Relaxed structures: Y4Sc4CdIn23

A second Cd atom was put on In sites at different distances from the first, in Cd-doped YScIn6. All runs used one cell of 32 atoms, in which the atoms and the lattice relaxed.

Y4Sc4CdIn23 (I4/mmm), relaxed in r2SCAN:
{"group": "I4/mmm", "cell": {"a": 9.103, "c": 18.177}, "sites": [["Cd", "2b", 0, 0, 0.5], ["In", "2a", 0, 0, 0], ["In", "4c", 0, 0.5, 0], ["In", "4d", 0, 0.5, 0.25], ["In", "4e", 0, 0, 0.2503], ["In", "16n", 0, 0.2483, 0.3728], ["In", "16n", 0, 0.2507, 0.1291], ["Sc", "8f", 0.25, 0.25, 0.25], ["Y", "8h", 0.2477, 0.2477, 0]]}

Y4Sc4CdIn23 (I4/mmm), relaxed in PBEsol:
{"group": "I4/mmm", "cell": {"a": 9.016, "c": 17.982}, "sites": [["Cd", "2a", 0, 0, 0], ["In", "2b", 0, 0, 0.5], ["In", "4c", 0, 0.5, 0], ["In", "4d", 0, 0.5, 0.25], ["In", "4e", 0, 0, 0.2498], ["In", "16n", 0, 0.2482, 0.127], ["In", "16n", 0, 0.2508, 0.3711], ["Sc", "8f", 0.25, 0.25, 0.25], ["Y", "8h", 0.2479, 0.2479, 0.5]]}

Y4Sc4CdIn23 (I4/mmm), relaxed in r2SCAN+SOC:
{"group": "I4/mmm", "cell": {"a": 9.095, "c": 18.176}, "sites": [["Cd", "2b", 0, 0, 0.5], ["In", "2a", 0, 0, 0], ["In", "4c", 0, 0.5, 0], ["In", "4d", 0, 0.5, 0.25], ["In", "4e", 0, 0, 0.2503], ["In", "16n", 0, 0.2483, 0.3728], ["In", "16n", 0, 0.2507, 0.1291], ["Sc", "8f", 0.25, 0.25, 0.25], ["Y", "8h", 0.2477, 0.2477, 0]]}

Y2Sc2CdIn11 (Cm), close pair, relaxed in r2SCAN:
{"group": "Cm", "cell": {"a": 20.303, "b": 9.091, "c": 9.065, "beta": 116.49}, "sites": [["Cd", "2a", 0.123, 0, 0.3744], ["Cd", "2a", 0.2487, 0, 0.745], ["In", "2a", 0.0004, 0.5, 0.5005], ["In", "2a", 0.0011, 0, 0.4971], ["In", "2a", 0.0013, 0, 0.0053], ["In", "2a", 0.1211, 0.5, 0.87], ["In", "2a", 0.1212, 0.5, 0.3723], ["In", "2a", 0.1224, 0, 0.8713], ["In", "2a", 0.2483, 0, 0.2521], ["In", "2a", 0.2497, 0.5, 0.7504], ["In", "2a", 0.2499, 0.5, 0.2492], ["In", "2a", 0.3757, 0, 0.1234], ["In", "2a", 0.3772, 0, 0.6295], ["In", "2a", 0.3789, 0.5, 0.1284], ["In", "2a", 0.3808, 0.5, 0.631], ["In", "2a", 0.4999, 0, 0.9998], ["In", "4b", 0.1209, 0.2477, 0.1243], ["In", "4b", 0.1229, 0.2447, 0.6193], ["In", "4b", 0.3775, 0.2489, 0.8777], ["In", "4b", 0.379, 0.2486, 0.3788], ["Sc", "4b", 0.0005, 0.2499, 0.75], ["Sc", "4b", 0.4986, 0.2464, 0.2488], ["Y", "4b", 0.2495, 0.2514, 0.0016], ["Y", "4b", 0.2514, 0.2552, 0.4995]]}

Y2Sc2CdIn11 (Cm), close pair, relaxed in PBEsol:
{"group": "Cm", "cell": {"a": 20.089, "b": 9.007, "c": 8.975, "beta": 116.52}, "sites": [["Cd", "2a", 0.1231, 0, 0.3745], ["Cd", "2a", 0.2486, 0, 0.745], ["In", "2a", 0.0004, 0.5, 0.5005], ["In", "2a", 0.0012, 0, 0.4971], ["In", "2a", 0.0013, 0, 0.0054], ["In", "2a", 0.1214, 0.5, 0.8703], ["In", "2a", 0.1214, 0.5, 0.3725], ["In", "2a", 0.1227, 0, 0.8714], ["In", "2a", 0.2482, 0, 0.252], ["In", "2a", 0.2497, 0.5, 0.7503], ["In", "2a", 0.2499, 0.5, 0.2493], ["In", "2a", 0.3754, 0, 0.1232], ["In", "2a", 0.377, 0, 0.6292], ["In", "2a", 0.3786, 0.5, 0.1281], ["In", "2a", 0.3805, 0.5, 0.6309], ["In", "2a", 0.5, 0, 0.9999], ["In", "4b", 0.1211, 0.2476, 0.1246], ["In", "4b", 0.1232, 0.2448, 0.6195], ["In", "4b", 0.3772, 0.2487, 0.8774], ["In", "4b", 0.3788, 0.2487, 0.3787], ["Sc", "4b", 0.0005, 0.2499, 0.7501], ["Sc", "4b", 0.4986, 0.2466, 0.2489], ["Y", "4b", 0.2495, 0.2514, 0.0015], ["Y", "4b", 0.2514, 0.2548, 0.4995]]}

Y2Sc2CdIn11 (Cm), close pair, relaxed in r2SCAN+SOC:
{"group": "Cm", "cell": {"a": 20.287, "b": 9.087, "c": 9.059, "beta": 116.49}, "sites": [["Cd", "2a", 0.123, 0, 0.3744], ["Cd", "2a", 0.2486, 0, 0.745], ["In", "2a", 0.0004, 0.5, 0.5006], ["In", "2a", 0.0012, 0, 0.4972], ["In", "2a", 0.0013, 0, 0.0052], ["In", "2a", 0.1211, 0.5, 0.8699], ["In", "2a", 0.1212, 0.5, 0.3723], ["In", "2a", 0.1225, 0, 0.8713], ["In", "2a", 0.2482, 0, 0.252], ["In", "2a", 0.2497, 0.5, 0.7505], ["In", "2a", 0.2499, 0.5, 0.2492], ["In", "2a", 0.3757, 0, 0.1232], ["In", "2a", 0.3771, 0, 0.6296], ["In", "2a", 0.379, 0.5, 0.1286], ["In", "2a", 0.3808, 0.5, 0.631], ["In", "2a", 0.4999, 0, 0.9997], ["In", "4b", 0.1209, 0.2477, 0.1243], ["In", "4b", 0.1229, 0.2446, 0.6193], ["In", "4b", 0.3774, 0.2489, 0.8776], ["In", "4b", 0.379, 0.2485, 0.3789], ["Sc", "4b", 0.0004, 0.2499, 0.75], ["Sc", "4b", 0.4986, 0.2463, 0.2488], ["Y", "4b", 0.2495, 0.2515, 0.0017], ["Y", "4b", 0.2514, 0.2552, 0.4995]]}

Y2Sc2CdIn11 (I4mm), middle pair, relaxed in r2SCAN:
{"group": "I4mm", "cell": {"a": 9.099, "c": 18.099}, "sites": [["Cd", "2a", 0, 0, 0], ["Cd", "2a", 0, 0, 0.2497], ["In", "2a", 0, 0, 0.4999], ["In", "2a", 0, 0, 0.7504], ["In", "4b", 0, 0.5, 0], ["In", "4b", 0, 0.5, 0.25], ["In", "8d", 0, 0.2459, 0.1209], ["In", "8d", 0, 0.2484, 0.8809], ["In", "8d", 0, 0.2489, 0.3768], ["In", "8d", 0, 0.2515, 0.6214], ["Sc", "8c", 0.2467, 0.2467, 0.5], ["Y", "8c", 0.2479, 0.2479, 0.75]]}

Y2Sc2CdIn11 (I4mm), middle pair, relaxed in PBEsol:
{"group": "I4mm", "cell": {"a": 9.009, "c": 17.91}, "sites": [["Cd", "2a", 0, 0, 0], ["Cd", "2a", 0, 0, 0.2497], ["In", "2a", 0, 0, 0.4999], ["In", "2a", 0, 0, 0.7504], ["In", "4b", 0, 0.5, 0], ["In", "4b", 0, 0.5, 0.25], ["In", "8d", 0, 0.2458, 0.1211], ["In", "8d", 0, 0.2483, 0.8806], ["In", "8d", 0, 0.2488, 0.3765], ["In", "8d", 0, 0.2515, 0.6217], ["Sc", "8c", 0.2468, 0.2468, 0.5], ["Y", "8c", 0.248, 0.248, 0.75]]}

Y2Sc2CdIn11 (I4mm), middle pair, relaxed in r2SCAN+SOC:
{"group": "I4mm", "cell": {"a": 9.094, "c": 18.087}, "sites": [["Cd", "2a", 0, 0, 0], ["Cd", "2a", 0, 0, 0.2497], ["In", "2a", 0, 0, 0.4999], ["In", "2a", 0, 0, 0.7503], ["In", "4b", 0, 0.5, 0.25], ["In", "4b", 0, 0.5, 0.5], ["In", "8d", 0, 0.2458, 0.1209], ["In", "8d", 0, 0.2484, 0.8809], ["In", "8d", 0, 0.2489, 0.3768], ["In", "8d", 0, 0.2516, 0.6214], ["Sc", "8c", 0.2467, 0.2467, 0.5001], ["Y", "8c", 0.2479, 0.2479, 0.75]]}

Y2Sc2CdIn11 (Cm), far pair, relaxed in r2SCAN:
{"group": "Cm", "cell": {"a": 20.297, "b": 9.096, "c": 9.062, "beta": 116.49}, "sites": [["Cd", "2a", 0.2502, 0, 0.7509], ["Cd", "2a", 0.379, 0.5, 0.6294], ["In", "2a", 0.1208, 0.5, 0.3719], ["In", "2a", 0.121, 0, 0.3724], ["In", "2a", 0.1225, 0.5, 0.8714], ["In", "2a", 0.1229, 0, 0.8714], ["In", "2a", 0.2502, 0, 0.2496], ["In", "2a", 0.2515, 0.5, 0.2548], ["In", "2a", 0.2517, 0.5, 0.7483], ["In", "2a", 0.3769, 0, 0.629], ["In", "2a", 0.377, 0, 0.1248], ["In", "2a", 0.3793, 0.5, 0.1288], ["In", "2a", 0.4988, 0.5, 0.9945], ["In", "2a", 0.4992, 0.5, 0.5033], ["In", "2a", 0.4995, 0, 0.9996], ["In", "2a", 0.4995, 0, 0.4994], ["In", "4b", 0.1208, 0.2496, 0.1207], ["In", "4b", 0.1228, 0.2481, 0.623], ["In", "4b", 0.3773, 0.2509, 0.874], ["In", "4b", 0.3791, 0.2516, 0.3825], ["Sc", "4b", 0.0014, 0.2537, 0.7513], ["Sc", "4b", 0.4996, 0.2501, 0.2497], ["Y", "4b", 0.2486, 0.2493, 0.4964], ["Y", "4b", 0.2504, 0.253, 0.0027]]}

Y2Sc2CdIn11 (Cm), far pair, relaxed in PBEsol:
{"group": "Cm", "cell": {"a": 20.089, "b": 9.006, "c": 8.976, "beta": 116.51}, "sites": [["Cd", "2a", 0.2502, 0, 0.7508], ["Cd", "2a", 0.3788, 0.5, 0.6292], ["In", "2a", 0.1211, 0.5, 0.372], ["In", "2a", 0.1212, 0, 0.3728], ["In", "2a", 0.1227, 0.5, 0.8717], ["In", "2a", 0.1233, 0, 0.8716], ["In", "2a", 0.2503, 0, 0.2497], ["In", "2a", 0.2515, 0.5, 0.2548], ["In", "2a", 0.2517, 0.5, 0.7482], ["In", "2a", 0.3767, 0, 0.6288], ["In", "2a", 0.3768, 0, 0.1246], ["In", "2a", 0.3791, 0.5, 0.1286], ["In", "2a", 0.4988, 0.5, 0.9944], ["In", "2a", 0.4991, 0.5, 0.5034], ["In", "2a", 0.4995, 0, 0.9996], ["In", "2a", 0.4995, 0, 0.4995], ["In", "4b", 0.121, 0.2495, 0.1209], ["In", "4b", 0.123, 0.2481, 0.6232], ["In", "4b", 0.3771, 0.2508, 0.8737], ["In", "4b", 0.3789, 0.2516, 0.3823], ["Sc", "4b", 0.0014, 0.2534, 0.7513], ["Sc", "4b", 0.4995, 0.2501, 0.2496], ["Y", "4b", 0.2486, 0.2494, 0.4965], ["Y", "4b", 0.2505, 0.2528, 0.0026]]}

Y2Sc2CdIn11 (Cm), far pair, relaxed in r2SCAN+SOC:
{"group": "Cm", "cell": {"a": 20.285, "b": 9.089, "c": 9.059, "beta": 116.5}, "sites": [["Cd", "2a", 0.2502, 0, 0.7509], ["Cd", "2a", 0.379, 0.5, 0.6293], ["In", "2a", 0.1208, 0.5, 0.3719], ["In", "2a", 0.121, 0, 0.3724], ["In", "2a", 0.1224, 0.5, 0.8713], ["In", "2a", 0.1229, 0, 0.8714], ["In", "2a", 0.2502, 0, 0.2496], ["In", "2a", 0.2514, 0.5, 0.2547], ["In", "2a", 0.2516, 0.5, 0.7483], ["In", "2a", 0.3769, 0, 0.6291], ["In", "2a", 0.3771, 0, 0.1247], ["In", "2a", 0.3793, 0.5, 0.1289], ["In", "2a", 0.4988, 0.5, 0.9946], ["In", "2a", 0.4992, 0.5, 0.5033], ["In", "2a", 0.4995, 0, 0.9996], ["In", "2a", 0.4995, 0, 0.4994], ["In", "4b", 0.1208, 0.2496, 0.1207], ["In", "4b", 0.1228, 0.248, 0.623], ["In", "4b", 0.3773, 0.251, 0.874], ["In", "4b", 0.3791, 0.2516, 0.3825], ["Sc", "4b", 0.0014, 0.2537, 0.7514], ["Sc", "4b", 0.4996, 0.2501, 0.2497], ["Y", "4b", 0.2486, 0.2494, 0.4964], ["Y", "4b", 0.2504, 0.2529, 0.0026]]}
